Relaxed structures: Cd4Zn4S5Te3

One point defect at a time was put into Cd4Zn4S5Te3: S vacancy (site 1 of 5); Zn-on-Te antisite (next to 3 Cd and 1 Zn); Te vacancy (next to 1 Cd and 3 Zn). The perfect cell has 48 atoms. Its lattice was held, and the atoms relaxed.

Cd4Zn4S5Te3 (P3m1), relaxed in HSE06:
{"group": "P3m1", "cell": {"a": 4.183, "c": 27.488}, "sites": [["Cd", "1a", 0, 0, 0.0121], ["Cd", "1a", 0, 0, 0.5], ["Cd", "1b", "1/3", "2/3", 0.3767], ["Cd", "1b", "1/3", "2/3", 0.7302], ["S", "1a", 0, 0, 0.4075], ["S", "1b", "1/3", "2/3", 0.0429], ["S", "1b", "1/3", "2/3", 0.2839], ["S", "1b", "1/3", "2/3", 0.6382], ["S", "1c", "2/3", "1/3", 0.5302], ["Te", "1a", 0, 0, 0.9093], ["Te", "1c", "2/3", "1/3", 0.1639], ["Te", "1c", "2/3", "1/3", 0.7777], ["Zn", "1b", "1/3", "2/3", 0.1279], ["Zn", "1c", "2/3", "1/3", 0.2605], ["Zn", "1c", "2/3", "1/3", 0.6153], ["Zn", "1c", "2/3", "1/3", 0.8734]]}

Cd4Zn4S5Te3 (P3m1), relaxed in PBEsol:
{"group": "P3m1", "cell": {"a": 4.13, "c": 27.224}, "sites": [["Cd", "1a", 0, 0, 0.5005], ["Cd", "1a", 0, 0, 0.9871], ["Cd", "1b", "1/3", "2/3", 0.271], ["Cd", "1b", "1/3", "2/3", 0.6238], ["S", "1a", 0, 0, 0.5928], ["S", "1b", "1/3", "2/3", 0.3624], ["S", "1b", "1/3", "2/3", 0.7166], ["S", "1b", "1/3", "2/3", 0.9566], ["S", "1c", "2/3", "1/3", 0.4697], ["Te", "1a", 0, 0, 0.0904], ["Te", "1c", "2/3", "1/3", 0.2218], ["Te", "1c", "2/3", "1/3", 0.8359], ["Zn", "1b", "1/3", "2/3", 0.8718], ["Zn", "1c", "2/3", "1/3", 0.1261], ["Zn", "1c", "2/3", "1/3", 0.3849], ["Zn", "1c", "2/3", "1/3", 0.739]]}

A neutral S vacancy (site 1 of 5) in Cd4Zn4S5Te3 (P3m1), 48-atom cell, relaxed in HSE06:
{"group": "P31m", "cell": {"a": 7.246, "c": 27.488}, "sites": [["Cd", "1a", 0, 0, 0.5228], ["Cd", "1a", 0, 0, 0.9871], ["Cd", "2b", "1/3", "2/3", 0.4992], ["Cd", "2b", "1/3", "2/3", 0.987], ["Cd", "3c", 0, 0.6659, 0.2727], ["Cd", "3c", 0, 0.6934, 0.6167], ["S", "2b", "1/3", "2/3", 0.5925], ["S", "3c", 0, 0.3202, 0.4753], ["S", "3c", 0, 0.6643, 0.3652], ["S", "3c", 0, 0.6668, 0.9548], ["S", "3c", 0, 0.6722, 0.7102], ["Te", "1a", 0, 0, 0.0907], ["Te", "2b", "1/3", "2/3", 0.0906], ["Te", "3c", 0, 0.3329, 0.2241], ["Te", "3c", 0, 0.3343, 0.8323], ["Zn", "3c", 0, 0.3224, 0.3897], ["Zn", "3c", 0, 0.3289, 0.7351], ["Zn", "3c", 0, 0.3334, 0.1277], ["Zn", "3c", 0, 0.6675, 0.8694]]}

A neutral S vacancy (site 1 of 5) in Cd4Zn4S5Te3 (P3m1), 48-atom cell, relaxed in PBEsol:
{"group": "P31m", "cell": {"a": 7.153, "c": 27.224}, "sites": [["Cd", "1a", 0, 0, 0.0133], ["Cd", "1a", 0, 0, 0.4744], ["Cd", "2b", "1/3", "2/3", 0.0135], ["Cd", "2b", "1/3", "2/3", 0.4999], ["Cd", "3c", 0, 0.2978, 0.3843], ["Cd", "3c", 0, 0.3349, 0.7261], ["S", "2b", "1/3", "2/3", 0.4068], ["S", "3c", 0, 0.3277, 0.2905], ["S", "3c", 0, 0.3331, 0.0461], ["S", "3c", 0, 0.3369, 0.6336], ["S", "3c", 0, 0.6826, 0.5238], ["Te", "1a", 0, 0, 0.9095], ["Te", "2b", "1/3", "2/3", 0.9095], ["Te", "3c", 0, 0.6655, 0.1688], ["Te", "3c", 0, 0.6677, 0.7759], ["Zn", "3c", 0, 0.3324, 0.1314], ["Zn", "3c", 0, 0.6666, 0.8723], ["Zn", "3c", 0, 0.6688, 0.2662], ["Zn", "3c", 0, 0.6765, 0.6094]]}

A neutral S vacancy (site 1 of 5) in Cd4Zn4S5Te3 (P3m1), 48-atom cell, relaxed in r2SCAN:
{"group": "P31m", "cell": {"a": 7.22, "c": 27.415}, "sites": [["Cd", "1a", 0, 0, 0.0132], ["Cd", "1a", 0, 0, 0.4746], ["Cd", "2b", "1/3", "2/3", 0.0134], ["Cd", "2b", "1/3", "2/3", 0.5006], ["Cd", "3c", 0, 0.3003, 0.384], ["Cd", "3c", 0, 0.3344, 0.7266], ["S", "2b", "1/3", "2/3", 0.4071], ["S", "3c", 0, 0.3275, 0.2901], ["S", "3c", 0, 0.3331, 0.0462], ["S", "3c", 0, 0.3365, 0.6338], ["S", "3c", 0, 0.6824, 0.5242], ["Te", "1a", 0, 0, 0.9093], ["Te", "2b", "1/3", "2/3", 0.9093], ["Te", "3c", 0, 0.6656, 0.1682], ["Te", "3c", 0, 0.6674, 0.7761], ["Zn", "3c", 0, 0.3325, 0.1313], ["Zn", "3c", 0, 0.6666, 0.8724], ["Zn", "3c", 0, 0.6707, 0.2654], ["Zn", "3c", 0, 0.6783, 0.6095]]}

A neutral Zn-on-Te antisite (next to 3 Cd and 1 Zn) in Cd4Zn4S5Te3 (P3m1), 48-atom cell, relaxed in HSE06:
{"group": "P31m", "cell": {"a": 7.246, "c": 27.488}, "sites": [["Cd", "3c", 0, 0.2752, 0.2729], ["Cd", "3c", 0, 0.3332, 0.6239], ["Cd", "3c", 0, 0.6614, 0.986], ["Cd", "3c", 0, 0.6652, 0.5014], ["S", "1a", 0, 0, 0.473], ["S", "2b", "1/3", "2/3", 0.4712], ["S", "3c", 0, 0.3292, 0.9558], ["S", "3c", 0, 0.3316, 0.3645], ["S", "3c", 0, 0.3335, 0.7164], ["S", "3c", 0, 0.6663, 0.5936], ["Te", "1a", 0, 0, 0.8351], ["Te", "2b", "1/3", "2/3", 0.2275], ["Te", "2b", "1/3", "2/3", 0.8358], ["Te", "3c", 0, 0.657, 0.0886], ["Zn", "1a", 0, 0, 0.1157], ["Zn", "1a", 0, 0, 0.2004], ["Zn", "1a", 0, 0, 0.3886], ["Zn", "1a", 0, 0, 0.7391], ["Zn", "2b", "1/3", "2/3", 0.1282], ["Zn", "2b", "1/3", "2/3", 0.3862], ["Zn", "2b", "1/3", "2/3", 0.7395], ["Zn", "3c", 0, 0.3323, 0.8711]]}

A neutral Zn-on-Te antisite (next to 3 Cd and 1 Zn) in Cd4Zn4S5Te3 (P3m1), 48-atom cell, relaxed in PBEsol:
{"group": "P31m", "cell": {"a": 7.153, "c": 27.224}, "sites": [["Cd", "3c", 0, 0.3352, 0.499], ["Cd", "3c", 0, 0.3391, 0.0134], ["Cd", "3c", 0, 0.6669, 0.3759], ["Cd", "3c", 0, 0.7344, 0.7278], ["S", "1a", 0, 0, 0.5275], ["S", "2b", "1/3", "2/3", 0.5299], ["S", "3c", 0, 0.3337, 0.4066], ["S", "3c", 0, 0.6665, 0.2832], ["S", "3c", 0, 0.6686, 0.6361], ["S", "3c", 0, 0.6714, 0.044], ["Te", "1a", 0, 0, 0.1649], ["Te", "2b", "1/3", "2/3", 0.1641], ["Te", "2b", "1/3", "2/3", 0.7721], ["Te", "3c", 0, 0.344, 0.9106], ["Zn", "1a", 0, 0, 0.2611], ["Zn", "1a", 0, 0, 0.6119], ["Zn", "1a", 0, 0, 0.8003], ["Zn", "1a", 0, 0, 0.8846], ["Zn", "2b", "1/3", "2/3", 0.2606], ["Zn", "2b", "1/3", "2/3", 0.615], ["Zn", "2b", "1/3", "2/3", 0.8701], ["Zn", "3c", 0, 0.6678, 0.1285]]}

A neutral Zn-on-Te antisite (next to 3 Cd and 1 Zn) in Cd4Zn4S5Te3 (P3m1), 48-atom cell, relaxed in r2SCAN:
{"group": "P31m", "cell": {"a": 7.22, "c": 27.415}, "sites": [["Cd", "3c", 0, 0.3352, 0.499], ["Cd", "3c", 0, 0.3385, 0.0136], ["Cd", "3c", 0, 0.6669, 0.3758], ["Cd", "3c", 0, 0.7303, 0.7278], ["S", "1a", 0, 0, 0.5275], ["S", "2b", "1/3", "2/3", 0.5298], ["S", "3c", 0, 0.3338, 0.4066], ["S", "3c", 0, 0.6665, 0.2831], ["S", "3c", 0, 0.6685, 0.6359], ["S", "3c", 0, 0.6708, 0.0444], ["Te", "1a", 0, 0, 0.1646], ["Te", "2b", "1/3", "2/3", 0.164], ["Te", "2b", "1/3", "2/3", 0.7728], ["Te", "3c", 0, 0.3419, 0.9107], ["Zn", "1a", 0, 0, 0.2606], ["Zn", "1a", 0, 0, 0.6116], ["Zn", "1a", 0, 0, 0.7989], ["Zn", "1a", 0, 0, 0.8827], ["Zn", "2b", "1/3", "2/3", 0.2602], ["Zn", "2b", "1/3", "2/3", 0.6146], ["Zn", "2b", "1/3", "2/3", 0.8715], ["Zn", "3c", 0, 0.6677, 0.1288]]}

A neutral Te vacancy (next to 1 Cd and 3 Zn) in Cd4Zn4S5Te3 (P3m1), 48-atom cell, relaxed in HSE06:
47
Lattice="6.2751 3.623 0 6.2751 -3.623 0 0 0 -27.488" pbc="T T T"
Cd 6.514 -3.482 -27.203
Te 4.164 -0.153 -24.994
Te 8.223 0.064 -24.994
Zn 6.395 -1.879 -24.455
Zn 1.568 -0.764 -24.455
Zn 9.979 -1.482 -23.828
Te 6.163 -1.329 -21.708
Te 8.203 2.383 -21.708
Te 10.297 -1.298 -21.287
Cd 6.262 1.071 -20.266
Cd 10.331 1.269 -20.266
Cd 8.084 -2.576 -20.158
S 6.208 1.142 -17.699
S 10.366 1.187 -17.699
S 8.257 -2.476 -17.635
Zn 6.183 -1.247 -16.987
Zn 10.383 -1.249 -17.036
Zn 8.284 2.36 -16.987
S 10.414 -1.231 -14.672
S 6.221 -1.23 -14.633
S 8.318 2.384 -14.633
Cd 4.134 -0.015 -13.772
Cd 8.327 -0.031 -13.772
Cd 12.503 -0.025 -13.774
S 6.296 -3.608 -11.211
S 4.202 0.019 -11.208
S 8.39 0.011 -11.208
Cd 4.21 -2.396 -10.321
Cd 8.39 -2.399 -10.311
Cd 6.302 1.225 -10.321
S 4.271 -2.365 -7.75
S 6.36 1.262 -7.75
S 8.448 -2.366 -7.74
Zn 2.189 -1.158 -7.058
Zn 10.553 -1.15 -7.063
Zn 6.364 -1.144 -7.058
Te 2.263 -1.151 -4.378
Te 6.408 -1.084 -4.378
Te 10.581 -1.134 -4.383
Zn 8.466 -2.355 -3.393
Zn 4.382 -2.36 -3.331
Zn 6.42 1.356 -3.331
S 4.452 -2.361 -0.974
S 8.476 -2.35 -1.047
S 6.454 1.418 -0.974
Cd 4.353 0.127 -0.313
Cd 8.56 0.088 -0.313

A neutral Te vacancy (next to 1 Cd and 3 Zn) in Cd4Zn4S5Te3 (P3m1), 48-atom cell, relaxed in PBEsol:
47
Lattice="6.195 3.5767 0 6.195 -3.5767 0 0 0 -27.2237" pbc="T T T"
Cd 6.432 -3.437 -26.879
Te 4.097 -0.181 -24.751
Te 8.084 0.066 -24.751
Zn 6.315 -1.918 -24.273
Zn 1.494 -0.722 -24.273
Zn 9.818 -1.482 -23.589
Te 6.091 -1.289 -21.568
Te 8.122 2.347 -21.568
Te 10.156 -1.287 -21.067
Cd 4.038 -2.305 -20.069
Cd 6.215 1.077 -20.069
Cd 7.942 -2.566 -19.971
S 8.157 -2.441 -17.472
S 6.143 1.132 -17.531
S 10.245 1.181 -17.531
Zn 10.258 -1.228 -16.894
Zn 6.115 -1.229 -16.832
Zn 8.186 2.337 -16.832
S 10.288 -1.211 -14.554
S 6.149 -1.21 -14.504
S 8.22 2.357 -14.504
Cd 4.088 -0.007 -13.636
Cd 8.23 -0.029 -13.636
Cd 12.348 -0.021 -13.64
S 6.218 -3.561 -11.102
S 4.151 0.021 -11.098
S 8.287 0.012 -11.098
Cd 4.158 -2.364 -10.206
Cd 8.284 -2.368 -10.194
Cd 6.224 1.211 -10.206
S 4.215 -2.336 -7.656
S 6.277 1.246 -7.656
S 8.337 -2.338 -7.644
Zn 2.157 -1.147 -6.983
Zn 6.278 -1.131 -6.983
Zn 10.413 -1.139 -6.988
Te 2.235 -1.142 -4.325
Te 6.321 -1.066 -4.325
Te 10.438 -1.124 -4.33
Zn 4.327 -2.335 -3.282
Zn 8.348 -2.331 -3.347
Zn 6.333 1.342 -3.282
S 4.414 -2.337 -0.954
S 8.354 -2.327 -1.031
S 6.376 1.419 -0.954
Cd 4.301 0.129 -0.31
Cd 8.455 0.087 -0.31

A neutral Te vacancy (next to 1 Cd and 3 Zn) in Cd4Zn4S5Te3 (P3m1), 48-atom cell, relaxed in r2SCAN:
47
Lattice="6.2527 3.61 0 6.2527 -3.61 0 0 0 -27.4153" pbc="T T T"
Cd 6.493 -3.468 -27.056
Te 4.146 -0.148 -24.942
Te 8.195 0.058 -24.942
Zn 6.386 -1.895 -24.419
Zn 1.55 -0.738 -24.419
Zn 9.926 -1.486 -23.759
Te 6.132 -1.323 -21.691
Te 8.171 2.366 -21.691
Te 10.249 -1.3 -21.228
Cd 6.249 1.064 -20.212
Cd 10.296 1.274 -20.212
Cd 8.026 -2.584 -20.111
S 8.228 -2.467 -17.588
S 6.191 1.138 -17.648
S 10.332 1.187 -17.648
Zn 10.347 -1.243 -17
Zn 6.165 -1.242 -16.944
Zn 8.257 2.355 -16.944
S 10.378 -1.225 -14.652
S 6.199 -1.225 -14.607
S 8.289 2.375 -14.607
Cd 4.119 -0.012 -13.736
Cd 8.299 -0.032 -13.736
Cd 12.458 -0.025 -13.738
S 6.277 -3.593 -11.179
S 4.191 0.022 -11.176
S 8.364 0.013 -11.176
Cd 4.198 -2.386 -10.278
Cd 8.362 -2.389 -10.265
Cd 6.283 1.223 -10.278
S 4.259 -2.355 -7.709
S 8.42 -2.356 -7.697
S 6.34 1.26 -7.709
Zn 2.184 -1.154 -7.024
Zn 6.343 -1.138 -7.024
Zn 10.517 -1.145 -7.028
Te 2.256 -1.15 -4.357
Te 6.383 -1.077 -4.357
Te 10.539 -1.132 -4.361
Zn 8.428 -2.351 -3.382
Zn 4.37 -2.355 -3.316
Zn 6.396 1.356 -3.316
S 8.427 -2.352 -1.056
S 4.457 -2.36 -0.977
S 6.435 1.434 -0.977
Cd 4.339 0.131 -0.339
Cd 8.533 0.086 -0.339
